Crystal record: Ga6AlSb7 (R3m)

The starting structure is that of GaSb (F-43m), with 1/7 of the Ga replaced by Al in one ordered arrangement.

Method
PBE: plane-wave DFT (VASP), gave the structure
PET-OMat-S: machine-learned potential, relaxed for itself

Computing times, on virtual CPUs of a shared server
Method | k-points | One run
PBE (VASP) | 7×7×7 | 3.1 min on 8 CPUs
PET-OMat-S | n/a | under 1 s on 1 CPU
One run is the wall time to compute the 14-atom cell from scratch, at fixed geometry with those k-points, plus any analysis of its bands, orbitals and charges, which differs between methods.

Structure
data_Ga6AlSb7
_symmetry_space_group_name_H-M 'R3m'
_symmetry_Int_Tables_number 160
_cell_length_a 4.398
_cell_length_b 4.398
_cell_length_c 75.308
_cell_angle_alpha 90
_cell_angle_beta 90
_cell_angle_gamma 120
loop_
_atom_site_label
_atom_site_fract_x
_atom_site_fract_y
_atom_site_fract_z
Al1 0 0 0.4286
Ga1 0 0 0
Ga2 0 0 0.7142
Ga3 0 0 0.143
Ga4 0 0 0.8572
Ga5 0 0 0.5715
Ga6 0 0 0.2857
Sb1 0 0 0.6785
Sb2 0 0 0.3928
Sb3 0 0 0.1072
Sb4 0 0 0.8215
Sb5 0 0 0.5357
Sb6 0 0 0.25
Sb7 0 0 0.9642

Al has 4 Sb at 2.69 to 2.70 Å; Ga has 4 Sb at 2.69 to 2.70 Å.

Properties
Method | Formation energy (eV/atom) | Volume per atom (Å³) | Bulk modulus (GPa)
PBE | −0.161 | 30.04 | n/a
PET-OMat-S | −0.142 | 30.05 | 46

It has no band gap in PBE.

Stability
At 0 K, PET-OMat-S finds no imaginary vibration in a supercell of 56 atoms.